ZrV3C4 (Pmmm)

ZrV3C4 was built from ZrNb3C4 (Pmmm; itself made from NbC by substitution) by replacing Nb by V.

PBEsol: plane-wave DFT (our DFT code), gave the structure
HSE06: hybrid DFT (our DFT code), relaxed for itself
PET-OMat-S: machine-learned potential, relaxed for itself
r2SCAN: meta-GGA DFT (our DFT code), relaxed for itself

Computing times, on virtual CPUs of a shared AMD EPYC server
Method | k-points | One run
PBEsol (our DFT code) | 12×8×6 | 42 s on 1 CPU
r2SCAN (our DFT code) | 12×8×6 | 48 s on 1 CPU
OFR2 (VASP) | 12×8×6 | not given
HSEsol (our DFT code) | 10×7×5 | 66 s on 2 CPUs
HSE06 (our DFT code) | 10×7×5 | 56 s on 4 CPUs
PET-OMat-S | n/a | under 1 s on 1 CPU
One run is the wall time to compute the 8-atom cell from scratch, at fixed geometry with those k-points, plus any analysis of its bands, orbitals and charges, which differs between methods.

The formation energy's elemental references include diamond-cubic C. HSE06 tends to make a metal's bands too wide and its moments too large, so a GGA is often nearer to measurement. The density of states is a broadened average over interpolated bands, and can be 20% or more from the value at the Fermi level itself.

data_ZrV3C4
_symmetry_space_group_name_H-M 'Pmmm'
_symmetry_Int_Tables_number 47
_cell_length_a 3.006
_cell_length_b 4.272
_cell_length_c 6.075
_cell_angle_alpha 90
_cell_angle_beta 90
_cell_angle_gamma 90
loop_
_atom_site_label
_atom_site_fract_x
_atom_site_fract_y
_atom_site_fract_z
C1 0 0.5 0.2295
C2 0.5 0 0.5
C3 0.5 0 0
Zr1 0.5 0.5 0.5
V1 0 0 0.2345
V2 0.5 0.5 0

Property | PBEsol | HSE06 | PET-OMat-S | r2SCAN
Formation energy (eV/atom) | −0.503 | −0.531 | −0.471 | −0.571
Volume per atom (Å³) | 9.75 | 9.73 | 10.04 | 9.97
Bulk modulus (GPa) | 288 | n/a | 258 | n/a
Density of states at E_F (states/eV per atom) | 0.49 | 0.33 | n/a | 0.49
Shear modulus (GPa) | 178 | n/a | 163 | n/a
Debye temperature from elasticity (K) | 828 | n/a | 795 | n/a
Highest phonon at Γ (cm⁻¹) | 783 | 804 | 741 | n/a

It has no band gap in PBEsol, and the states at the Fermi level are mainly V d. It has none in HSEsol or HSE06 either.

At 0 K, PBEsol in the program GPAW finds no imaginary vibration at the zone centre, though HSE06 finds it unstable, with imaginary vibration at the zone centre (down to 107i cm⁻¹).